Computed properties of Hf6GeBi2 (P-62c)

This crystal was modelled from Zr6GeBi2 (P-62m) by rearranging the Ge and Bi atoms into a pattern of space group P-6, then replacing Zr by Hf, then rearranging the Bi and Ge atoms into a pattern of space group P-6.

Method
r2SCAN: meta-GGA DFT (VASP), gave the structure
PBEsol: plane-wave DFT (VASP), relaxed for itself
MACE-MPA-0: machine-learned potential, relaxed for itself
HLE17: meta-GGA DFT (VASP), at the r2SCAN geometry

Computing times, on virtual CPUs of a shared Intel Xeon server
Method | k-points | One run
r2SCAN (VASP) | 5×5×5 | not given
r2SCAN (GPAW) | 5×5×5 | 7.7 min on 8 CPUs
PBEsol (VASP) | 5×5×5 | not given
HLE17 (VASP) | 5×5×5 | not given
rSCAN (VASP) | 5×5×5 | not given
HSE06 (VASP) | 3×3×3 | not given
MACE-MPA-0 | n/a | under 1 s on 1 CPU
One run is the wall time to compute the 18-atom cell from scratch, at fixed geometry with those k-points, plus any analysis of its bands, orbitals and charges, which differs between methods.

HLE17 is the meta-GGA TPSS with its exchange raised by a quarter and its correlation halved, for band gaps. The density of states is a broadened average over interpolated bands, and can be 20% or more from the value at the Fermi level itself.

Structure
data_Hf6GeBi2
_symmetry_space_group_name_H-M 'P-62c'
_symmetry_Int_Tables_number 190
_cell_length_a 7.584
_cell_length_b 7.584
_cell_length_c 7.891
_cell_angle_alpha 90
_cell_angle_beta 90
_cell_angle_gamma 120
loop_
_atom_site_label
_atom_site_fract_x
_atom_site_fract_y
_atom_site_fract_z
Bi1 0 0 0
Hf1 0 0.5891 0
Hf2 0.0179 0.2761 0.25
Bi2 0.6667 0.3333 0.25
Ge1 0.3333 0.6667 0.25

Properties
Method | Formation energy (eV/atom) | Volume per atom (Å³) | Bulk modulus (GPa) | Density of states within 0.4 eV of E_F (states/eV per atom)
r2SCAN | −0.219 | 21.83 | n/a | 0.53
PBEsol | −0.231 | 21.40 | n/a | 0.62
MACE-MPA-0 | −0.193 | 21.79 | 122 | n/a
HLE17 | n/a | n/a | n/a | 0.66

It has no band gap in r2SCAN, and the states at the Fermi level are mainly Hf d.

Stability
At 0 K, MACE-MPA-0 finds no imaginary vibration at the zone centre. In r2SCAN another ordering, of space group P3, lies 79 meV/atom lower.